Relaxed structures: CuI

The crystal structure of CuI was changed from zinc blende to Pc, wurtzite or P4/nmm. The composition was held, and the atoms and the lattice relaxed within each structure's symmetry.

CuI (P63mc), relaxed in PBE+D3(BJ) (VASP):
{"group": "P6_3mc", "cell": {"a": 4.206, "c": 6.95}, "sites": [["Cu", "2b", "1/3", "2/3", 0.3732], ["I", "2b", "1/3", "2/3", 0.0018]]}
